Relaxed structures: HfSiO4

Films of HfSiO4 with (010) faces were cut to different thicknesses. Each has the bulk's composition, and bare surfaces. Indices refer to the conventional cell of the ordered crystal (Cmmm). The in-plane lattice was held at the bulk's, and all atoms relaxed.

The (010) surface of HfSiO4 (Cmmm), 16.3 Å film, relaxed in PBEsol (VASP):
30
Lattice="2.9452 0 0 0 6.3293 0 0 0 28.3296" pbc="T T F"
O 1.473 3.165 6.427
Si 0 3.165 7.36
O 0 1.328 7.479
O 0 5.001 7.479
Hf 1.473 0 7.83
O 1.473 3.165 8.791
O 1.473 0 9.778
Hf 1.473 3.165 10.814
O 0 1.749 10.917
O 0 4.581 10.917
Si 0 0 10.996
O 1.473 0 12.085
O 1.473 3.165 12.988
Hf 1.473 0 14.165
O 0 1.383 14.165
Si 0 3.165 14.165
O 0 4.946 14.165
O 1.473 3.165 15.342
O 1.473 0 16.245
Si 0 0 17.334
O 0 1.749 17.413
O 0 4.581 17.413
Hf 1.473 3.165 17.515
O 1.473 0 18.552
O 1.473 3.165 19.538
Hf 1.473 0 20.5
O 0 1.328 20.851
O 0 5.001 20.851
Si 0 3.165 20.97
O 1.473 3.165 21.903
